Zr4NiPd3Sn4 (P-43m)

Zr4NiPd3Sn4 was derived from ZrNiSn (F-43m) by replacing 75% of the Ni by Pd in an ordered pattern.

Method
The geometry is from PBE (420 eV cutoff) under symmetry constraints. Values from the machine-learned potential PET-OMat-S and r2SCAN follow a separate relaxation.

Computing times, on virtual CPUs of a shared Intel Xeon (Granite Rapids) server
Method | k-points | Work | Runs | Total CPU time
PBE | 5×5×5 | 5 cells of 12 atoms, relaxed, some with phonons and elastic constants | 69 | 88 min
r2SCAN | 5×5×5 | 5 cells of 12 atoms, relaxed, some with phonons and elastic constants | 64 | 1.9 h
PET-OMat-S | n/a | 5 cells of 12 atoms, relaxed, some with phonons and elastic constants | 60 | 0.4 min
This crystal was computed as one of a series. A total includes any relaxation, mostly from another method's geometry, and further runs for band edges, spin states, other properties or references, whose cells and meshes can differ.

The properties listed below are for a state with no moment on Ni.

Properties
Property | Method and value
Band gap (eV) | PBE gives 0.33, r2SCAN gives 0.42
Formation energy (eV/atom) | PBE gives −0.757, PET-OMat-S gives −0.761, r2SCAN gives −0.837
Volume per atom (Å³) | PBE gives 21.18, PET-OMat-S gives 21.16, r2SCAN gives 20.84
Bulk modulus (GPa) | PBE gives 119, PET-OMat-S gives 117, r2SCAN gives 129
Harmonic-mean electron mass (m_e) | PBE gives 0.503, r2SCAN gives 0.530
Harmonic-mean hole mass (m_e) | PBE gives 0.54, r2SCAN gives 0.51
Shear modulus (GPa) | PBE gives 59, PET-OMat-S gives 58, r2SCAN gives 66
Debye temperature from elasticity (K) | PBE gives 328, PET-OMat-S gives 325, r2SCAN gives 344

In PBE the gap is direct in this ordered cell; the valence edge is mainly Zr d.

Stability
At 0 K, PBE finds no imaginary vibration at the zone centre. Its PBE energy of mixing from ZrNiSn and ZrPdSn in the F-43m structure is +6 meV/atom.

Structure
data_Zr4NiPd3Sn4
_symmetry_space_group_name_H-M 'P-43m'
_symmetry_Int_Tables_number 215
_cell_length_a 6.334
_cell_length_b 6.334
_cell_length_c 6.334
_cell_angle_alpha 90
_cell_angle_beta 90
_cell_angle_gamma 90
loop_
_atom_site_label
_atom_site_fract_x
_atom_site_fract_y
_atom_site_fract_z
Pd1 0 0.5 0.5
Ni1 0 0 0
Zr1 0.2441 0.2441 0.7559
Sn1 0.2468 0.2468 0.2468